Relaxed structures: K2NaCuF6

The amount of O in K2NaCuF6 was varied, by putting it in place of one F atom in cells of 20 and 10 atoms. In each cell the atoms and the lattice relaxed.

K2NaCuF6 (Fm-3m), spin-polarized, relaxed in r2SCAN (VASP):
{"group": "Fm-3m", "cell": {"a": 8.179}, "sites": [["Cu", "4b", 0, 0, 0.5], ["F", "24e", 0, 0, 0.2687], ["K", "8c", 0.25, 0.25, 0.25], ["Na", "4a", 0, 0, 0]]}

K2NaCuF6 (Fm-3m), spin-polarized, relaxed in r2SCAN0 (VASP):
{"group": "Fm-3m", "cell": {"a": 8.137}, "sites": [["Cu", "4b", 0, 0, 0.5], ["F", "24e", 0, 0, 0.2704], ["K", "8c", 0.25, 0.25, 0.25], ["Na", "4a", 0, 0, 0]]}

O substituting for F in K2NaCuF6 (Fm-3m), 16.7% O, spin-polarized, relaxed in r2SCAN (VASP):
10
Lattice="0 4.102 4.102 4.1255 0 4.102 4.1255 4.102 0" pbc="T T T"
K 2.052 2.051 2.051
F 4.133 4.102 2.197
F 4.133 2.197 4.102
O 2.253 4.102 4.102
Cu 4.123 4.102 4.102
F 6.046 4.102 4.102
Na 8.197 4.102 4.102
F 4.133 6.007 4.102
F 4.133 4.102 6.007
K 6.178 6.153 6.153

O substituting for F in K2NaCuF6 (Fm-3m), 16.7% O, spin-polarized, relaxed in PBEsol (Quantum ESPRESSO) (doubtful):
10
Lattice="0 4.1495 4.1495 4.0226 0 4.1495 4.0226 4.1495 0" pbc="T T T"
K 2.01 2.075 2.075
F 4.03 4.149 2.213
F 4.03 2.213 4.149
O 2.258 4.149 4.149
Cu 3.989 4.149 4.149
F 5.817 4.149 4.149
Na 8.02 4.149 4.149
F 4.03 6.086 4.149
F 4.03 4.149 6.086
K 6.033 6.224 6.224
